Relaxed structures: PbSnBr6

Sheets with different numbers of (0001) layers were taken from layered PbSnBr6, stacked as in the bulk. Indices refer to the conventional cell of the ordered crystal (R3). Each sheet stands free in vacuum, and its atoms and in-plane lattice relaxed.

A sheet of PbSnBr6 (R3), 1 layer, relaxed in PBE+D3(BJ) (GPAW):
8
Lattice="7.1962 0 0 -3.5981 6.2321 0 0 0 16.1118" pbc="T T F"
Br 0.799 2.164 6.493
Br -2.123 4.458 6.493
Br 1.324 5.842 6.493
Pb 3.598 2.077 7.782
Sn 0 4.155 8.038
Br -1.25 2.419 9.616
Br 2.128 3.94 9.616
Br -0.878 6.105 9.616

A sheet of PbSnBr6 (R3), 2 layers, relaxed in PBE+D3(BJ) (GPAW):
16
Lattice="7.2015 0 0 -3.6007 6.2367 0 0 0 22.1682" pbc="T T F"
Br 0.904 2.212 6.47
Br -2.137 4.347 6.47
Br 1.233 5.914 6.47
Pb 3.601 2.079 7.915
Sn 0 4.158 8.02
Br -1.126 2.353 9.611
Br 2.126 4.085 9.611
Br -1 6.036 9.611
Br 5.084 0.364 12.574
Br 1.374 1.652 12.574
Br 4.345 4.22 12.574
Pb 0 4.158 13.739
Sn 0 0 14.113
Br -0.807 1.998 15.665
Br 2.274 4.539 15.665
Br -1.467 5.936 15.665
